Relaxed structures: Be5STe4

Biaxial strain was applied to Be5STe4 in the (10-10) plane. Positive strain is tensile. Indices refer to the conventional cell of the ordered crystal (R3m). On the cubic axes of the simpler crystal in which S and Te aren't told apart, (10-10) is of the type {211}. The atoms and the rest of the lattice relaxed, so that the only stress is the imposed one.

Be5STe4 (R3m), -1% biaxial strain in the (10-10) plane, relaxed in HSE06:
{"group": "Cm", "cell": {"a": 6.767, "b": 3.847, "c": 15.824, "beta": 98.39}, "sites": [["Be", "2a", 0.0045, 0, 0.0164], ["Be", "2a", 0.1014, 0.5, 0.8072], ["Be", "2a", 0.1992, 0, 0.5998], ["Be", "2a", 0.2969, 0.5, 0.3925], ["Be", "2a", 0.397, 0, 0.1846], ["S", "2a", 0.0496, 0, 0.1491], ["Te", "2a", 0.1538, 0.5, 0.961], ["Te", "2a", 0.2515, 0, 0.7538], ["Te", "2a", 0.3493, 0.5, 0.5464], ["Te", "2a", 0.447, 0, 0.3392]]}

Be5STe4 (R3m), -1% biaxial strain in the (10-10) plane, relaxed in PBEsol:
{"group": "Cm", "cell": {"a": 6.74, "b": 3.831, "c": 15.758, "beta": 98.41}, "sites": [["Be", "2a", 0.0047, 0, 0.0166], ["Be", "2a", 0.1015, 0.5, 0.8073], ["Be", "2a", 0.1991, 0, 0.5998], ["Be", "2a", 0.2967, 0.5, 0.3924], ["Be", "2a", 0.3963, 0, 0.1841], ["S", "2a", 0.05, 0, 0.1495], ["Te", "2a", 0.1541, 0.5, 0.9611], ["Te", "2a", 0.2516, 0, 0.7538], ["Te", "2a", 0.3493, 0.5, 0.5463], ["Te", "2a", 0.4468, 0, 0.3389]]}

Be5STe4 (R3m), -1% biaxial strain in the (10-10) plane, relaxed in r2SCAN:
{"group": "Cm", "cell": {"a": 6.801, "b": 3.866, "c": 15.892, "beta": 98.4}, "sites": [["Be", "2a", 0.1027, 0.5, 0.8152], ["Be", "2a", 0.2031, 0, 0.6076], ["Be", "2a", 0.3008, 0.5, 0.4002], ["Be", "2a", 0.3986, 0, 0.1928], ["Be", "2a", 0.4955, 0.5, 0.9835], ["S", "2a", 0.4505, 0.5, 0.851], ["Te", "2a", 0.0531, 0.5, 0.6609], ["Te", "2a", 0.1508, 0, 0.4536], ["Te", "2a", 0.2485, 0.5, 0.2462], ["Te", "2a", 0.3463, 0, 0.039]]}

Be5STe4 (R3m), +1% biaxial strain in the (10-10) plane, relaxed in HSE06:
{"group": "Cm", "cell": {"a": 6.697, "b": 3.925, "c": 16.119, "beta": 97.78}, "sites": [["Be", "2a", 0.0066, 0, 0.0166], ["Be", "2a", 0.1035, 0.5, 0.8076], ["Be", "2a", 0.2008, 0, 0.6002], ["Be", "2a", 0.2981, 0.5, 0.3928], ["Be", "2a", 0.3931, 0, 0.1851], ["S", "2a", 0.0496, 0, 0.1483], ["Te", "2a", 0.1535, 0.5, 0.9607], ["Te", "2a", 0.251, 0, 0.7535], ["Te", "2a", 0.3482, 0.5, 0.5462], ["Te", "2a", 0.4456, 0, 0.3389]]}

Be5STe4 (R3m), +1% biaxial strain in the (10-10) plane, relaxed in PBEsol:
{"group": "Cm", "cell": {"a": 6.666, "b": 3.908, "c": 16.05, "beta": 97.75}, "sites": [["Be", "2a", 0.1066, 0.5, 0.8153], ["Be", "2a", 0.2018, 0, 0.6072], ["Be", "2a", 0.2992, 0.5, 0.3997], ["Be", "2a", 0.3965, 0, 0.1923], ["Be", "2a", 0.4935, 0.5, 0.9832], ["S", "2a", 0.4505, 0.5, 0.8513], ["Te", "2a", 0.0544, 0.5, 0.6613], ["Te", "2a", 0.1518, 0, 0.4539], ["Te", "2a", 0.2492, 0.5, 0.2465], ["Te", "2a", 0.3466, 0, 0.0392]]}

Be5STe4 (R3m), +1% biaxial strain in the (10-10) plane, relaxed in r2SCAN:
{"group": "Cm", "cell": {"a": 6.729, "b": 3.944, "c": 16.188, "beta": 97.79}, "sites": [["Be", "2a", 0.1072, 0.5, 0.8148], ["Be", "2a", 0.202, 0, 0.6073], ["Be", "2a", 0.2993, 0.5, 0.3999], ["Be", "2a", 0.3965, 0, 0.1924], ["Be", "2a", 0.4933, 0.5, 0.9832], ["S", "2a", 0.4503, 0.5, 0.8517], ["Te", "2a", 0.0544, 0.5, 0.6611], ["Te", "2a", 0.1518, 0, 0.4539], ["Te", "2a", 0.249, 0.5, 0.2464], ["Te", "2a", 0.3464, 0, 0.0392]]}

Be5STe4 (R3m), +2% biaxial strain in the (10-10) plane, relaxed in HSE06:
{"group": "Cm", "cell": {"a": 6.665, "b": 3.964, "c": 16.269, "beta": 97.51}, "sites": [["Be", "2a", 0.0077, 0, 0.0167], ["Be", "2a", 0.1045, 0.5, 0.8077], ["Be", "2a", 0.2014, 0, 0.6003], ["Be", "2a", 0.2985, 0.5, 0.393], ["Be", "2a", 0.3912, 0, 0.1853], ["S", "2a", 0.0498, 0, 0.1479], ["Te", "2a", 0.1536, 0.5, 0.9606], ["Te", "2a", 0.2508, 0, 0.7535], ["Te", "2a", 0.3477, 0.5, 0.5461], ["Te", "2a", 0.4448, 0, 0.3388]]}

Be5STe4 (R3m), +2% biaxial strain in the (10-10) plane, relaxed in PBEsol:
{"group": "Cm", "cell": {"a": 6.632, "b": 3.947, "c": 16.197, "beta": 97.44}, "sites": [["Be", "2a", 0.0075, 0, 0.0169], ["Be", "2a", 0.1044, 0.5, 0.8079], ["Be", "2a", 0.2016, 0, 0.6004], ["Be", "2a", 0.2988, 0.5, 0.393], ["Be", "2a", 0.3921, 0, 0.1849], ["S", "2a", 0.0494, 0, 0.1483], ["Te", "2a", 0.1532, 0.5, 0.9606], ["Te", "2a", 0.2505, 0, 0.7534], ["Te", "2a", 0.3476, 0.5, 0.546], ["Te", "2a", 0.4449, 0, 0.3386]]}

Be5STe4 (R3m), +2% biaxial strain in the (10-10) plane, relaxed in r2SCAN:
{"group": "Cm", "cell": {"a": 6.697, "b": 3.983, "c": 16.338, "beta": 97.52}, "sites": [["Be", "2a", 0.0079, 0, 0.0168], ["Be", "2a", 0.1045, 0.5, 0.8077], ["Be", "2a", 0.2014, 0, 0.6003], ["Be", "2a", 0.2983, 0.5, 0.3929], ["Be", "2a", 0.3908, 0, 0.1854], ["S", "2a", 0.05, 0, 0.1479], ["Te", "2a", 0.1538, 0.5, 0.9607], ["Te", "2a", 0.2509, 0, 0.7535], ["Te", "2a", 0.3477, 0.5, 0.5461], ["Te", "2a", 0.4448, 0, 0.3388]]}

Be5STe4 (R3m), +2% biaxial strain in the (10-10) plane, other dimensions held, relaxed in HSE06:
{"group": "Cm", "cell": {"a": 6.731, "b": 3.964, "c": 16.284, "beta": 97.92}, "sites": [["Be", "2a", 0.1082, 0.5, 0.8147], ["Be", "2a", 0.2018, 0, 0.6071], ["Be", "2a", 0.2989, 0.5, 0.3998], ["Be", "2a", 0.396, 0, 0.1924], ["Be", "2a", 0.4928, 0.5, 0.9834], ["S", "2a", 0.45, 0.5, 0.8521], ["Te", "2a", 0.0548, 0.5, 0.661], ["Te", "2a", 0.152, 0, 0.4538], ["Te", "2a", 0.249, 0.5, 0.2464], ["Te", "2a", 0.3463, 0, 0.0393]]}

Be5STe4 (R3m), +2% biaxial strain in the (10-10) plane, other dimensions held, relaxed in PBEsol:
{"group": "Cm", "cell": {"a": 6.702, "b": 3.947, "c": 16.215, "beta": 97.92}, "sites": [["Be", "2a", 0.1075, 0.5, 0.8151], ["Be", "2a", 0.2016, 0, 0.6071], ["Be", "2a", 0.2988, 0.5, 0.3997], ["Be", "2a", 0.396, 0, 0.1923], ["Be", "2a", 0.493, 0.5, 0.9832], ["S", "2a", 0.4503, 0.5, 0.8517], ["Te", "2a", 0.0547, 0.5, 0.6612], ["Te", "2a", 0.1521, 0, 0.4539], ["Te", "2a", 0.2493, 0.5, 0.2465], ["Te", "2a", 0.3467, 0, 0.0392]]}

Be5STe4 (R3m), +2% biaxial strain in the (10-10) plane, other dimensions held, relaxed in r2SCAN:
{"group": "Cm", "cell": {"a": 6.764, "b": 3.983, "c": 16.354, "beta": 97.92}, "sites": [["Be", "2a", 0.1086, 0.5, 0.8145], ["Be", "2a", 0.202, 0, 0.6073], ["Be", "2a", 0.299, 0.5, 0.3999], ["Be", "2a", 0.3959, 0, 0.1924], ["Be", "2a", 0.4927, 0.5, 0.9832], ["S", "2a", 0.4498, 0.5, 0.8521], ["Te", "2a", 0.0549, 0.5, 0.6611], ["Te", "2a", 0.152, 0, 0.4538], ["Te", "2a", 0.2489, 0.5, 0.2464], ["Te", "2a", 0.3462, 0, 0.0392]]}
